Relaxed structures: AgCdVO4

A uniaxial stress strained AgCdVO4 along [001]. Positive strain is tensile. The atoms and the rest of the lattice relaxed, so that the only stress is the imposed one.

AgCdVO4 (Pnma), -1.2% uniaxial strain along [001], relaxed in PBE (VASP):
{"group": "Pnma", "cell": {"a": 10.067, "b": 7.09, "c": 5.458}, "sites": [["Ag", "4c", 0.1527, 0.25, 0.4994], ["Cd", "4a", 0, 0, 0], ["O", "4c", 0.1263, 0.75, 0.2046], ["O", "4c", 0.145, 0.25, 0.0581], ["O", "8d", 0.1178, 0.5538, 0.6531], ["V", "4c", 0.1791, 0.75, 0.511]]}

AgCdVO4 (Pnma), -2.4% uniaxial strain along [001], relaxed in PBE (VASP):
{"group": "Pnma", "cell": {"a": 10.117, "b": 7.118, "c": 5.391}, "sites": [["Ag", "4c", 0.1522, 0.25, 0.5005], ["Cd", "4a", 0, 0, 0], ["O", "4c", 0.1261, 0.75, 0.2001], ["O", "4c", 0.1453, 0.25, 0.056], ["O", "8d", 0.1183, 0.5542, 0.652], ["V", "4c", 0.1796, 0.75, 0.5095]]}

AgCdVO4 (Pnma), -3.6% uniaxial strain along [001], relaxed in PBE (VASP):
{"group": "Pnma", "cell": {"a": 10.165, "b": 7.146, "c": 5.325}, "sites": [["Ag", "4c", 0.1514, 0.25, 0.5017], ["Cd", "4a", 0, 0, 0], ["O", "4c", 0.126, 0.75, 0.1955], ["O", "4c", 0.1455, 0.25, 0.0537], ["O", "8d", 0.1189, 0.5546, 0.6507], ["V", "4c", 0.1801, 0.75, 0.5079]]}

AgCdVO4 (Pnma), -3.6% uniaxial strain along [001], other dimensions held, relaxed in PBE (VASP):
{"group": "Pnma", "cell": {"a": 10.017, "b": 7.064, "c": 5.325}, "sites": [["Ag", "4c", 0.1498, 0.25, 0.4977], ["Cd", "4a", 0, 0, 0], ["O", "4c", 0.1266, 0.75, 0.1925], ["O", "4c", 0.1441, 0.25, 0.0536], ["O", "8d", 0.1184, 0.5528, 0.6487], ["V", "4c", 0.1799, 0.75, 0.5054]]}
